Relaxed structures: Mo

The outermost plane of Mo on both faces of a (110) film of Mo was replaced by Ti, Ag or W. The film has 4 atoms in its cell. They relaxed, at the in-plane lattice that an earlier step gave it.

A (110) film of Mo, about 9 Å thick, relaxed in LDA (GPAW):
4
Lattice="2.6978 0 0 -0.8993 2.5435 0 0 0 19.589" pbc="T T F"
Mo 0.899 1.272 6.593
Mo 0 0 8.691
Mo 0.899 1.272 10.898
Mo 0 0 12.996

A (110) film of Mo, about 9 Å thick, with Ti for the outermost Mo, relaxed in LDA (GPAW):
4
Lattice="2.6978 0 0 -0.8993 2.5435 0 0 0 19.4431" pbc="T T F"
Ti 0.899 1.272 6.563
Mo 0 0 8.636
Mo 0.899 1.272 10.807
Ti 0 0 12.88

A (110) film of Mo, about 9 Å thick, with Ag for the outermost Mo, relaxed in LDA (GPAW):
4
Lattice="2.6978 0 0 -0.8993 2.5435 0 0 0 19.4431" pbc="T T F"
Ag 0.899 1.272 6.356
Mo 0 0 8.686
Mo 0.899 1.272 10.757
Ag 0 0 13.087

A (110) film of Mo, about 9 Å thick, with W for the outermost Mo, relaxed in LDA (GPAW):
4
Lattice="2.6978 0 0 -0.8993 2.5435 0 0 0 19.4431" pbc="T T F"
W 0.899 1.272 6.491
Mo 0 0 8.62
Mo 0.899 1.272 10.823
W 0 0 12.953
